Relaxed structures: Ga2Al2PAs3

In Ga2Al2PAs3, a fraction x of the As atoms was replaced by Sb. Every composition used one cell of 8 atoms with 3 of these sites, and the atoms and the lattice relaxed.

Ga2Al2PAs3 (Pmm2), relaxed in r2SCAN (VASP):
{"group": "Pmm2", "cell": {"a": 3.975, "b": 7.955, "c": 5.61}, "sites": [["Al", "2g", 0, 0.2433, 0.9956], ["As", "1b", 0, 0.5, 0.7515], ["As", "2h", 0.5, 0.2463, 0.2493], ["Ga", "1c", 0.5, 0, 0.5118], ["Ga", "1d", 0.5, 0.5, 0.4963], ["P", "1a", 0, 0, 0.7506]]}

Ga2Al2PAs3 (Pmm2), relaxed in WC (GPAW):
{"group": "Pmm2", "cell": {"a": 3.987, "b": 7.976, "c": 5.62}, "sites": [["Al", "2g", 0, 0.243, 0.9955], ["As", "1b", 0, 0.5, 0.7523], ["As", "2h", 0.5, 0.2462, 0.2486], ["Ga", "1c", 0.5, 0, 0.5116], ["Ga", "1d", 0.5, 0.5, 0.4963], ["P", "1a", 0, 0, 0.7514]]}

Ga2Al2PAs3 (Pmm2), relaxed in GAM (VASP):
{"group": "Pmm2", "cell": {"a": 4.043, "b": 8.093, "c": 5.706}, "sites": [["Al", "2g", 0, 0.2404, 0.9941], ["As", "1b", 0, 0.5, 0.7543], ["As", "2h", 0.5, 0.2454, 0.2467], ["Ga", "1c", 0.5, 0, 0.5148], ["Ga", "1d", 0.5, 0.5, 0.4957], ["P", "1a", 0, 0, 0.7534]]}

Ga2Al2PAs3 (Pmm2), relaxed in r2SCAN+D3(BJ) (GPAW):
{"group": "Pmm2", "cell": {"a": 3.967, "b": 7.935, "c": 5.595}, "sites": [["Al", "2g", 0, 0.2434, 0.9958], ["As", "1b", 0, 0.5, 0.7518], ["As", "2h", 0.5, 0.2465, 0.249], ["Ga", "1c", 0.5, 0, 0.511], ["Ga", "1d", 0.5, 0.5, 0.4965], ["P", "1a", 0, 0, 0.7511]]}

Ga2Al2PAs3 (Pmm2), relaxed in HSEsol (VASP):
{"group": "Pmm2", "cell": {"a": 3.95, "b": 7.902, "c": 5.579}, "sites": [["Al", "2g", 0, 0.2435, 0.9958], ["As", "1b", 0, 0.5, 0.7506], ["As", "2h", 0.5, 0.2463, 0.2502], ["Ga", "1c", 0.5, 0, 0.5118], ["Ga", "1d", 0.5, 0.5, 0.4963], ["P", "1a", 0, 0, 0.7496]]}

Ga2Al2PAs3 (Pmm2), relaxed in HSE06 (VASP):
{"group": "Pmm2", "cell": {"a": 3.975, "b": 7.952, "c": 5.616}, "sites": [["Al", "2g", 0, 0.2433, 0.9957], ["As", "1b", 0, 0.5, 0.7514], ["As", "2h", 0.5, 0.2462, 0.2493], ["Ga", "1c", 0.5, 0, 0.5119], ["Ga", "1d", 0.5, 0.5, 0.4962], ["P", "1a", 0, 0, 0.7506]]}

Ga2Al2PSbAs2 (Pm), relaxed in PBEsol (VASP):
{"group": "Pm", "cell": {"a": 5.719, "b": 4.053, "c": 8.125, "beta": 90.04}, "sites": [["Al", "1a", 0.0045, 0, 0.2432], ["Al", "1a", 0.9655, 0, 0.7579], ["As", "1a", 0.7517, 0, 0.492], ["As", "1b", 0.2505, 0.5, 0.2455], ["Ga", "1b", 0.5052, 0.5, 0.4862], ["Ga", "1b", 0.5209, 0.5, 0.0128], ["P", "1a", 0.7499, 0, 0.0094], ["Sb", "1b", 0.2519, 0.5, 0.753]]}

Ga2Al2PSbAs2 (Pm), relaxed in WC (GPAW):
{"group": "Pm", "cell": {"a": 5.727, "b": 4.064, "c": 8.134, "beta": 90.04}, "sites": [["Al", "1a", 0.0043, 0, 0.2433], ["Al", "1a", 0.9669, 0, 0.7578], ["As", "1a", 0.7528, 0, 0.4923], ["As", "1b", 0.2489, 0.5, 0.2457], ["Ga", "1b", 0.505, 0.5, 0.487], ["Ga", "1b", 0.5197, 0.5, 0.0121], ["P", "1a", 0.7516, 0, 0.009], ["Sb", "1b", 0.2508, 0.5, 0.7529]]}

Ga2Al2PSbAs2 (Pm), relaxed in GAM (VASP):
{"group": "Pm", "cell": {"a": 5.833, "b": 4.129, "c": 8.269, "beta": 90.08}, "sites": [["Al", "1a", 0.0022, 0, 0.2407], ["Al", "1a", 0.9666, 0, 0.7613], ["As", "1a", 0.7548, 0, 0.4931], ["As", "1b", 0.2479, 0.5, 0.2445], ["Ga", "1b", 0.5043, 0.5, 0.4865], ["Ga", "1b", 0.5229, 0.5, 0.0117], ["P", "1a", 0.7537, 0, 0.0087], ["Sb", "1b", 0.2476, 0.5, 0.7533]]}

Ga2Al2PSbAs2 (Pm), relaxed in r2SCAN+D3(BJ) (GPAW):
{"group": "Pm", "cell": {"a": 5.708, "b": 4.046, "c": 8.099, "beta": 90.04}, "sites": [["Al", "1a", 0.0046, 0, 0.2437], ["Al", "1a", 0.9668, 0, 0.7573], ["As", "1a", 0.7524, 0, 0.4921], ["As", "1b", 0.2493, 0.5, 0.246], ["Ga", "1b", 0.5052, 0.5, 0.4868], ["Ga", "1b", 0.5191, 0.5, 0.0123], ["P", "1a", 0.7514, 0, 0.009], ["Sb", "1b", 0.2511, 0.5, 0.7528]]}

Ga2Al2PSbAs2 (Pm), relaxed in HSEsol (VASP):
{"group": "Pm", "cell": {"a": 5.693, "b": 4.028, "c": 8.072, "beta": 90.03}, "sites": [["Al", "1a", 0.0048, 0, 0.2437], ["Al", "1a", 0.966, 0, 0.7573], ["As", "1a", 0.7513, 0, 0.4918], ["As", "1b", 0.2506, 0.5, 0.2458], ["Ga", "1b", 0.5053, 0.5, 0.4863], ["Ga", "1b", 0.5203, 0.5, 0.0129], ["P", "1a", 0.75, 0, 0.0093], ["Sb", "1b", 0.2518, 0.5, 0.753]]}

Ga2Al2PSbAs2 (Pm), relaxed in HSE06 (VASP):
{"group": "Pm", "cell": {"a": 5.741, "b": 4.06, "c": 8.129, "beta": 90.03}, "sites": [["Al", "1a", 0.0045, 0, 0.2435], ["Al", "1a", 0.9667, 0, 0.7574], ["As", "1a", 0.752, 0, 0.4921], ["As", "1b", 0.2497, 0.5, 0.2457], ["Ga", "1b", 0.5051, 0.5, 0.4864], ["Ga", "1b", 0.5203, 0.5, 0.0128], ["P", "1a", 0.751, 0, 0.009], ["Sb", "1b", 0.2507, 0.5, 0.753]]}

Ga2Al2PSb2As (Pmm2), relaxed in PBEsol (VASP):
{"group": "Pmm2", "cell": {"a": 4.135, "b": 8.282, "c": 5.85}, "sites": [["Al", "2g", 0, 0.2424, 0.9758], ["As", "1b", 0, 0.5, 0.7516], ["Ga", "1c", 0.5, 0, 0.5293], ["Ga", "1d", 0.5, 0.5, 0.5143], ["P", "1a", 0, 0, 0.7497], ["Sb", "2h", 0.5, 0.2464, 0.2518]]}

Ga2Al2PSb2As (Pmm2), relaxed in WC (GPAW):
{"group": "Pmm2", "cell": {"a": 4.143, "b": 8.283, "c": 5.849}, "sites": [["Al", "2g", 0, 0.2424, 0.9767], ["As", "1b", 0, 0.5, 0.7527], ["Ga", "1c", 0.5, 0, 0.5277], ["Ga", "1d", 0.5, 0.5, 0.5136], ["P", "1a", 0, 0, 0.7511], ["Sb", "2h", 0.5, 0.2465, 0.2507]]}

Ga2Al2PSb2As (Pmm2), relaxed in GAM (VASP):
{"group": "Pmm2", "cell": {"a": 4.218, "b": 8.435, "c": 5.972}, "sites": [["Al", "2g", 0, 0.239, 0.976], ["As", "1b", 0, 0.5, 0.7549], ["Ga", "1c", 0.5, 0, 0.5303], ["Ga", "1d", 0.5, 0.5, 0.5131], ["P", "1a", 0, 0, 0.7534], ["Sb", "2h", 0.5, 0.2459, 0.2481]]}

Ga2Al2PSb2As (Pmm2), relaxed in HSEsol (VASP):
{"group": "Pmm2", "cell": {"a": 4.109, "b": 8.229, "c": 5.825}, "sites": [["Al", "2g", 0, 0.243, 0.9762], ["As", "1b", 0, 0.5, 0.7511], ["Ga", "1c", 0.5, 0, 0.5288], ["Ga", "1d", 0.5, 0.5, 0.5142], ["P", "1a", 0, 0, 0.7499], ["Sb", "2h", 0.5, 0.2464, 0.2518]]}

Ga2Al2PSb2As (Pmm2), relaxed in HSE06 (VASP):
{"group": "Pmm2", "cell": {"a": 4.142, "b": 8.282, "c": 5.87}, "sites": [["Al", "2g", 0, 0.2428, 0.9765], ["As", "1b", 0, 0.5, 0.7519], ["Ga", "1c", 0.5, 0, 0.5285], ["Ga", "1d", 0.5, 0.5, 0.5143], ["P", "1a", 0, 0, 0.7508], ["Sb", "2h", 0.5, 0.2465, 0.2507]]}

Ga2Al2PSb3 (Pmm2), relaxed in PBEsol (VASP):
{"group": "Pmm2", "cell": {"a": 4.222, "b": 8.461, "c": 5.943}, "sites": [["Al", "2g", 0, 0.2277, 0.9854], ["Ga", "1c", 0.5, 0, 0.5356], ["Ga", "1d", 0.5, 0.5, 0.4889], ["P", "1a", 0, 0, 0.7489], ["Sb", "1b", 0, 0.5, 0.7515], ["Sb", "2h", 0.5, 0.239, 0.2522]]}

Ga2Al2PSb3 (Pmm2), relaxed in WC (GPAW):
{"group": "Pmm2", "cell": {"a": 4.224, "b": 8.454, "c": 5.938}, "sites": [["Al", "2g", 0, 0.2283, 0.9859], ["Ga", "1c", 0.5, 0, 0.534], ["Ga", "1d", 0.5, 0.5, 0.4895], ["P", "1a", 0, 0, 0.7502], ["Sb", "1b", 0, 0.5, 0.7522], ["Sb", "2h", 0.5, 0.2393, 0.2512]]}

Ga2Al2PSb3 (Pmm2), relaxed in GAM (VASP):
{"group": "Pmm2", "cell": {"a": 4.31, "b": 8.631, "c": 6.064}, "sites": [["Al", "2g", 0, 0.225, 0.9846], ["Ga", "1c", 0.5, 0, 0.5356], ["Ga", "1d", 0.5, 0.5, 0.49], ["P", "1a", 0, 0, 0.7541], ["Sb", "1b", 0, 0.5, 0.7548], ["Sb", "2h", 0.5, 0.2394, 0.2482]]}

Ga2Al2PSb3 (Pmm2), relaxed in r2SCAN+D3(BJ) (GPAW):
{"group": "Pmm2", "cell": {"a": 4.214, "b": 8.434, "c": 5.928}, "sites": [["Al", "2g", 0, 0.2286, 0.986], ["Ga", "1c", 0.5, 0, 0.5335], ["Ga", "1d", 0.5, 0.5, 0.4896], ["P", "1a", 0, 0, 0.7504], ["Sb", "1b", 0, 0.5, 0.7516], ["Sb", "2h", 0.5, 0.2395, 0.2515]]}

Ga2Al2PSb3 (Pmm2), relaxed in HSEsol (VASP):
{"group": "Pmm2", "cell": {"a": 4.196, "b": 8.405, "c": 5.92}, "sites": [["Al", "2g", 0, 0.2284, 0.9858], ["Ga", "1c", 0.5, 0, 0.5353], ["Ga", "1d", 0.5, 0.5, 0.4887], ["P", "1a", 0, 0, 0.7493], ["Sb", "1b", 0, 0.5, 0.7508], ["Sb", "2h", 0.5, 0.2389, 0.2522]]}

Ga2Al2PSb3 (Pmm2), relaxed in HSE06 (VASP):
{"group": "Pmm2", "cell": {"a": 4.231, "b": 8.469, "c": 5.969}, "sites": [["Al", "2g", 0, 0.2283, 0.9859], ["Ga", "1c", 0.5, 0, 0.5348], ["Ga", "1d", 0.5, 0.5, 0.489], ["P", "1a", 0, 0, 0.7507], ["Sb", "1b", 0, 0.5, 0.7515], ["Sb", "2h", 0.5, 0.2391, 0.2511]]}
